TiCoCuAl (P4mm)

The starting structure is that of TiCu (Pm-3m), with half of the Ti replaced by Al and half of the Cu replaced by Co in one ordered arrangement.

Method
Structure relaxed by PBEsol in the program GPAW. Relaxed separately: the machine-learned potential SevenNet-0.

Computing times, on virtual CPUs of a shared server
Method | k-points | One run
PBEsol (GPAW) | 14×14×6 | 1.7 min on 2 CPUs
SevenNet-0 | n/a | under 1 s on 1 CPU
One run is the wall time to compute the 4-atom cell from scratch, at fixed geometry with those k-points, plus any analysis of its bands, orbitals and charges, which differs between methods.

The density of states is a broadened average over interpolated bands, and can be 20% or more from the value at the Fermi level itself. The properties listed below are for a state with no moment on Co. The Fermi velocity is from interpolated bands, which at times puts it 10 to 20% too low.

Structure
The crystal is tetragonal (P4mm). Its primitive cell in fractional coordinates:
a, b, c = 2.81, 2.81, 6.434 Å; α, β, γ = 90°, 90°, 90°
Al 0 0 0.5115
Ti 0 0 0.9799
Co 0.5 0.5 0.7409
Cu 0.5 0.5 0.2677

Properties
Property | PBEsol | SevenNet-0
Formation energy (eV/atom) | −0.371 | −0.445
Volume per atom (Å³) | 12.70 | 13.13
Bulk modulus (GPa) | n/a | 144
Density of states at E_F (states/eV per atom) | 0.70 | n/a
Highest phonon at Γ (cm⁻¹) | n/a | 291
Mean Fermi velocity (10⁵ m/s) | 3.0 | n/a

It has no band gap in PBEsol, and the states at the Fermi level are mainly Ti d and Co d. The force field EAM has no result, as it relaxes the parent to another structure.

Stability
At 0 K, PBEsol in the program VASP finds no imaginary vibration at the zone centre.